Relaxed structures: Ba4Ti3O10

A uniaxial stress strained Ba4Ti3O10 along [010]. Positive strain is tensile. Indices refer to the conventional cell of the ordered crystal (Cmce). On the tetragonal axes of the simpler crystal in which Ti and Ba aren't told apart, [010] is of the type <110>. The atoms and the rest of the lattice relaxed, so that the only stress is the imposed one.

Ba4Ti3O10 (Cmce), relaxed in PBEsol (Quantum ESPRESSO):
{"group": "Cmce", "cell": {"a": 5.646, "b": 5.651, "c": 29.145}, "sites": [["Ba", "8f", 0, 0.0027, 0.9326], ["Ba", "8f", 0, 0.0048, 0.7985], ["O", "8c", 0.25, 0.25, 0], ["O", "8f", 0, 0.0018, 0.432], ["O", "8f", 0, 0.0036, 0.2962], ["O", "16g", 0.2475, 0.2446, 0.6369], ["Ti", "4b", 0, 0, 0.5], ["Ti", "8f", 0, 0.0146, 0.6375]]}

Ba4Ti3O10 (Cmce), -0.75% uniaxial strain along [010], relaxed in PBEsol (Quantum ESPRESSO):
{"group": "Cmce", "cell": {"a": 5.648, "b": 5.609, "c": 29.218}, "sites": [["Ba", "8f", 0, 0.002, 0.9325], ["Ba", "8f", 0, 0.0036, 0.7984], ["O", "8c", 0.25, 0.25, 0], ["O", "8f", 0, 0.0014, 0.432], ["O", "8f", 0, 0.0027, 0.2962], ["O", "16g", 0.2481, 0.2454, 0.6369], ["Ti", "4b", 0, 0, 0.5], ["Ti", "8f", 0, 0.0115, 0.6375]]}

Ba4Ti3O10 (Cmce), -1.5% uniaxial strain along [010], relaxed in PBEsol (Quantum ESPRESSO):
{"group": "Cmce", "cell": {"a": 5.651, "b": 5.566, "c": 29.291}, "sites": [["Ba", "8f", 0, 0.0014, 0.9325], ["Ba", "8f", 0, 0.0025, 0.7984], ["O", "8c", 0.25, 0.25, 0], ["O", "8f", 0, 0.001, 0.432], ["O", "8f", 0, 0.0018, 0.2963], ["O", "16g", 0.2488, 0.2464, 0.6369], ["Ti", "4b", 0, 0, 0.5], ["Ti", "8f", 0, 0.0084, 0.6375]]}

Ba4Ti3O10 (Cmce), -2.25% uniaxial strain along [010], relaxed in PBEsol (Quantum ESPRESSO):
{"group": "Cmce", "cell": {"a": 5.656, "b": 5.524, "c": 29.369}, "sites": [["Ba", "8f", 0, 0.0008, 0.9324], ["Ba", "8f", 0, 0.0015, 0.7983], ["O", "8c", 0.25, 0.25, 0], ["O", "8f", 0, 0.0006, 0.432], ["O", "8f", 0, 0.0012, 0.2964], ["O", "16g", 0.2493, 0.2474, 0.6369], ["Ti", "4b", 0, 0, 0.5], ["Ti", "8f", 0, 0.0055, 0.6374]]}

Ba4Ti3O10 (Cmce), -2.25% uniaxial strain along [010], other dimensions held, relaxed in PBEsol (Quantum ESPRESSO):
{"group": "Cmce", "cell": {"a": 5.646, "b": 5.524, "c": 29.145}, "sites": [["Ba", "8f", 0, 0.0001, 0.9323], ["Ba", "8f", 0, 0.0001, 0.798], ["O", "8c", 0.25, 0.25, 0], ["O", "8f", 0, 0, 0.4319], ["O", "8f", 0, 0.0001, 0.2959], ["O", "16g", 0.2499, 0.2498, 0.6371], ["Ti", "4b", 0, 0, 0.5], ["Ti", "8f", 0, 0.0004, 0.6377]]}
